Computed properties of Pb2CaI6 (P3m1)

This crystal was built from Pb2CdI6 (P3m1; itself made from PbI2 by substitution) by replacing Cd by Ca.

How was it computed?
Quantum ESPRESSO relaxed the cell in rev-vdW-DF2, with GBRV 1.5 ultrasoft PBE pseudopotentials, cutoffs of 45 Ry for the orbitals and 360 Ry for the density, and Gaussian smearing of 0.02 eV. That geometry also served for the hybrid HSE06@PBE (GPAW) and r2SCAN (VASP).

Computing times, on virtual CPUs of a shared server
Method | k-points | One run
rev-vdW-DF2 (Quantum ESPRESSO) | 7×7×1 | 2.7 min on 6 CPUs
r2SCAN (VASP) | 7×7×1 | not given
HSE06@PBE (GPAW) | 4×4×1 | not given
One run is the wall time to compute the 9-atom cell from scratch, at fixed geometry with those k-points, plus any analysis of its bands, orbitals and charges, which differs between methods.

Spin-orbit coupling is left out of the properties listed below, though the crystal holds I and Pb. The formation energy's elemental references include the I2 molecule.

Where are the atoms?
The crystal is trigonal (P3m1). Its primitive cell in JSON:
{"lattice_angstrom": [[2.2682, -3.9287, 0.0], [-4.5365, 0.0, 0.0], [0.0, 0.0, -21.2064]], "species": ["Ca", "I", "I", "I", "I", "I", "I", "Pb", "Pb"], "fractional": [[0.3333, 0.6667, 0.9997], [0.6667, 0.3333, 0.5782], [0.6667, 0.3333, 0.9175], [0.3333, 0.6667, 0.4222], [0.0, 0.0, 0.0818], [0.0, 0.0, 0.7589], [0.6667, 0.3333, 0.2414], [0.0, 0.0, 0.3318], [0.3333, 0.6667, 0.6685]]}

What does the calculation predict?
Band gap (eV): rev-vdW-DF2 gives 2.32, HSE06@PBE gives 3.02, r2SCAN gives 2.78
Formation energy (eV/atom): rev-vdW-DF2 gives −1.271
Volume per atom (Å³): rev-vdW-DF2 gives 41.99

In rev-vdW-DF2 the gap is direct; the valence edge is mainly I p; the conduction edge is mainly Pb p. Local-orbital LDA in the program SIESTA disagrees on the volume per atom, giving 38.77 Å³.